Relaxed structures: AlVO2Se2

Hydrostatic pressure was applied to AlVO2Se2. The atoms and the lattice relaxed at each pressure.

AlVO2Se2 (P-6m2), at 2 GPa, spin-polarized, relaxed in PBE+D3(BJ) (VASP):
{"group": "P-6m2", "cell": {"a": 2.754, "c": 12.905}, "sites": [["Al", "1d", "1/3", "2/3", 0.5], ["O", "2h", "1/3", "2/3", 0.0883], ["Se", "2g", 0, 0, 0.3005], ["V", "1a", 0, 0, 0]]}

AlVO2Se2 (P-6m2), at 4 GPa, spin-polarized, relaxed in PBE+D3(BJ) (VASP):
{"group": "P-6m2", "cell": {"a": 2.743, "c": 12.685}, "sites": [["Al", "1d", "1/3", "2/3", 0.5], ["O", "2h", "1/3", "2/3", 0.0899], ["Se", "2g", 0, 0, 0.2994], ["V", "1a", 0, 0, 0]]}

AlVO2Se2 (P-6m2), at 6 GPa, spin-polarized, relaxed in PBE+D3(BJ) (VASP):
{"group": "P-6m2", "cell": {"a": 2.732, "c": 12.49}, "sites": [["Al", "1d", "1/3", "2/3", 0.5], ["O", "2h", "1/3", "2/3", 0.0914], ["Se", "2g", 0, 0, 0.2988], ["V", "1a", 0, 0, 0]]}
